Crystal record: SrCu2P (I-4m2)

SrCu2P was derived from SrAu2P (I-4m2) by replacing Au by Cu.

Method
r2SCAN: meta-GGA DFT (our DFT code), gave the structure
PBEsol: plane-wave DFT (our DFT code), relaxed for itself

Computing times, on virtual CPUs of a shared AMD EPYC server
Method | k-points | One run
r2SCAN (our DFT code) | 10×10×10 | 53 s on 1 CPU
PBEsol (our DFT code) | 10×10×10 | 36 s on 1 CPU
SCAN+rVV10 (VASP) | 10×10×10 | not given
r2SCAN+rVV10 (VASP) | 10×10×10 | not given
HSE06 (our DFT code) | 8×8×8 | 54 s on 4 CPUs
One run is the wall time to compute the 4-atom cell from scratch, at fixed geometry with those k-points, plus any analysis of its bands, orbitals and charges, which differs between methods.

The formation energy's elemental references include orthorhombic P. The plasma energy is the unscreened one, from the bands' slopes on the Fermi surface, which was sampled on a fine grid of its own, and not on the k-mesh. It is not the plasmon's energy, which is shifted by transitions between bands. Among metals that have been measured, Drude fits to optical data mostly come within 10% of such values for simple and noble metals. They are up to about 40% lower for transition metals and their compounds, and lower still for strongly correlated ones. The mean over directions is a root mean square. The resistivity is only the part that phonons cause in a perfect, ordered crystal, by the Boltzmann equation with harmonic phonons and no thermal expansion. In tests, half of 74 compounds measured 1.1 to 2 times r2SCAN's value, or 1.2 to 2.1 times PBEsol's, in part from their defects. A quarter measured more, carbides often several times as much, and a few about a third less than was computed. The mean over directions is the inverse of the mean conductivity, and is near a polycrystal's value.

Properties
Property | r2SCAN | PBEsol
Formation energy (eV/atom) | −0.474 | −0.410
Volume per atom (Å³) | 19.71 | 19.11
Resistivity from phonons at 300 K (mean over directions), in μΩ cm | 66 | 55
Drude plasma energy (mean over directions), in eV | 3.44 | 3.52

It has no band gap in r2SCAN. It has none in HSE06 either.

Stability
At 0 K, r2SCAN finds no imaginary vibration in a supercell of 108 atoms.

Structure
data_SrCu2P
_symmetry_space_group_name_H-M 'I-4m2'
_symmetry_Int_Tables_number 119
_cell_length_a 4.158
_cell_length_b 4.158
_cell_length_c 9.121
_cell_angle_alpha 90
_cell_angle_beta 90
_cell_angle_gamma 90
loop_
_atom_site_label
_atom_site_fract_x
_atom_site_fract_y
_atom_site_fract_z
P1 0 0.5 0.25
Sr1 0 0 0
Cu1 0 0 0.3561